Computed properties of HfZrTaS6 (P312)

The starting structure is that of HfS2 (P-3m1), with 1/3 of the Hf replaced by Ta and 1/3 of the Hf replaced by Zr in one ordered arrangement.

The geometry is from r2SCAN+D3(BJ) (our DFT code, 500 eV cutoff) under symmetry constraints. Values from rVV10 (our DFT code) follow a separate relaxation.

Computing times, on virtual CPUs of a shared AMD EPYC server
Method | k-points | One run
r2SCAN+D3(BJ) (our DFT code) | 6×6×6 | 64 s on 1 CPU
r2SCAN+D3(BJ) (VASP) | 6×6×6 | not given
rVV10 (our DFT code) | 6×6×6 | 42 s on 1 CPU
r2SCAN+SOC (our DFT code) | 6×6×6 | 2.3 min on 1 CPU
TM (VASP) | 6×6×6 | not given
HSE06+D3(BJ) (our DFT code) | 6×6×6 | 2.3 min on 6 CPUs
HSE12s (our DFT code) | 6×6×6 | 2.7 min on 6 CPUs
One run is the wall time to compute the 9-atom cell from scratch, at fixed geometry with those k-points, plus any analysis of its bands, orbitals and charges, which differs between methods.

The formation energy's elemental references include the S8 molecule. The density of states is a broadened average over interpolated bands, and can be 20% or more from the value at the Fermi level itself. The k-mesh alone can make changes of about 3% in the density of states, so its trend here is hardly resolved.

Property | Method and value
Formation energy (eV/atom) | r2SCAN+D3(BJ) gives −1.644, rVV10 gives −1.485
Volume per atom (Å³) | r2SCAN+D3(BJ) gives 21.27, rVV10 gives 21.73
Bulk modulus (GPa) | rVV10 gives 43
Density of states at E_F (states/eV per atom) | r2SCAN+D3(BJ) gives 0.40, rVV10 gives 0.43
Shear modulus (GPa) | rVV10 gives 28
Highest phonon at Γ (cm⁻¹) | rVV10 gives 337

It has no band gap in r2SCAN+D3(BJ). It has none in HSE06+D3(BJ) or HSE12s either.

At 0 K, rVV10 finds no imaginary vibration at the zone centre.

The crystal is trigonal, P312 (No. 149), with a = 6.134 Å, c = 5.874 Å. Its sites are S 6l (0.3249, 0.0036, 0.251); Zr 1c (1/3, 2/3, 0); Hf 1e (2/3, 1/3, 0); Ta 1a (0, 0, 0).